Relaxed structures: TiMnPtAl

In TiMnPtAl, every Al atom was replaced by In or Tl. Each began in the structure of TiMnPtAl, and the atoms and the lattice relaxed within its symmetry.

TiMnPtAl (F-43m), relaxed in PBEsol (VASP):
{"group": "F-43m", "cell": {"a": 5.981}, "sites": [["Al", "4b", 0, 0, 0.5], ["Mn", "4c", 0.25, 0.25, 0.25], ["Pt", "4d", 0.25, 0.25, 0.75], ["Ti", "4a", 0, 0, 0]]}

TiMnPtIn (F-43m), spin-polarized, relaxed in PBEsol (VASP) (doubtful):
{"group": "F-43m", "cell": {"a": 6.289}, "sites": [["In", "4b", 0, 0, 0.5], ["Mn", "4c", 0.25, 0.25, 0.25], ["Pt", "4d", 0.25, 0.25, 0.75], ["Ti", "4a", 0, 0, 0]]}

TiMnPtTl (F-43m), spin-polarized, unstable to distortion according to a learned potential, relaxed in PBEsol (VASP) (doubtful):
{"group": "F-43m", "cell": {"a": 6.363}, "sites": [["Mn", "4c", 0.25, 0.25, 0.25], ["Pt", "4d", 0.25, 0.25, 0.75], ["Ti", "4a", 0, 0, 0], ["Tl", "4b", 0, 0, 0.5]]}

TiMnPtIn (F-43m), held on the lattice of TiMnPtAl, spin-polarized, relaxed in r2SCAN (VASP) (doubtful):
{"group": "F-43m", "cell": {"a": 6.017}, "sites": [["In", "4b", 0, 0, 0.5], ["Mn", "4c", 0.25, 0.25, 0.25], ["Pt", "4d", 0.25, 0.25, 0.75], ["Ti", "4a", 0, 0, 0]]}

TiMnPtIn (F-43m), held on the lattice of TiMnPtAl, spin-polarized, relaxed in PBEsol (VASP):
{"group": "F-43m", "cell": {"a": 5.981}, "sites": [["In", "4b", 0, 0, 0.5], ["Mn", "4c", 0.25, 0.25, 0.25], ["Pt", "4d", 0.25, 0.25, 0.75], ["Ti", "4a", 0, 0, 0]]}
